Relaxed structures: Na3SbS4

A uniaxial stress strained Na3SbS4 along [111]. Positive strain is tensile. Indices refer to the conventional cell of the ordered crystal (I-43m). The atoms and the rest of the lattice relaxed, so that the only stress is the imposed one.

Na3SbS4 (I-43m), relaxed in rev-vdW-DF2 (CP2K):
{"group": "I-43m", "cell": {"a": 7.166}, "sites": [["Na", "6b", 0, 0, 0.5], ["S", "8c", 0.1922, 0.1922, 0.1922], ["Sb", "2a", 0, 0, 0]]}

Na3SbS4 (I-43m), -2% uniaxial strain along [111], relaxed in PBEsol (VASP):
{"group": "R3m", "cell": {"a": 10.135, "c": 6.027}, "sites": [["Na", "9b", 0.1699, 0.3399, 0.3246], ["S", "3a", 0, 0, 0.6183], ["S", "9b", 0.206, 0.412, 0.7999], ["Sb", "3a", 0, 0, 0.0081]]}

Na3SbS4 (I-43m), -2% uniaxial strain along [111], relaxed in rev-vdW-DF2 (CP2K) (doubtful: the differences between the cells may be largely numerical noise or rounding):
{"group": "R3m", "cell": {"a": 10.217, "c": 6.082}, "sites": [["Na", "9b", 0.1688, 0.3377, 0.325], ["S", "3a", 0, 0, 0.6171], ["S", "9b", 0.2055, 0.411, 0.8001], ["Sb", "3a", 0, 0, 0.0075]]}

Na3SbS4 (I-43m), -1% uniaxial strain along [111], relaxed in PBEsol (VASP):
{"group": "R3m", "cell": {"a": 10.09, "c": 6.088}, "sites": [["Na", "9b", 0.1685, 0.337, 0.3286], ["S", "3a", 0, 0, 0.6178], ["S", "9b", 0.2058, 0.4116, 0.7973], ["Sb", "3a", 0, 0, 0.0043]]}

Na3SbS4 (I-43m), +1% uniaxial strain along [111], relaxed in PBEsol (VASP):
{"group": "R3m", "cell": {"a": 10.0, "c": 6.211}, "sites": [["Na", "9b", 0.0038, 0.5019, 0.0047], ["S", "3a", 0, 0, 0.6159], ["S", "9b", 0.2054, 0.4108, 0.7914], ["Sb", "3a", 0, 0, 0.9959]]}

Na3SbS4 (I-43m), +1% uniaxial strain along [111], relaxed in rev-vdW-DF2 (CP2K) (doubtful: the differences between the cells may be largely numerical noise or rounding):
{"group": "R3m", "cell": {"a": 10.08, "c": 6.268}, "sites": [["Na", "9b", 0.0053, 0.5027, 0.0084], ["S", "3a", 0, 0, 0.6117], ["S", "9b", 0.2051, 0.4102, 0.7901], ["Sb", "3a", 0, 0, 0.993]]}

Na3SbS4 (I-43m), +2% uniaxial strain along [111], relaxed in PBEsol (VASP):
{"group": "R3m", "cell": {"a": 9.956, "c": 6.273}, "sites": [["Na", "9b", 0.0089, 0.5044, 0.0101], ["S", "3a", 0, 0, 0.6145], ["S", "9b", 0.2053, 0.4105, 0.788], ["Sb", "3a", 0, 0, 0.9912]]}

Na3SbS4 (I-43m), +2% uniaxial strain along [111], other dimensions held, relaxed in PBEsol (VASP):
{"group": "R3m", "cell": {"a": 10.043, "c": 6.273}, "sites": [["Na", "9b", 0.0059, 0.5029, 0.007], ["S", "3a", 0, 0, 0.6174], ["S", "9b", 0.206, 0.4121, 0.7892], ["Sb", "3a", 0, 0, 0.994]]}
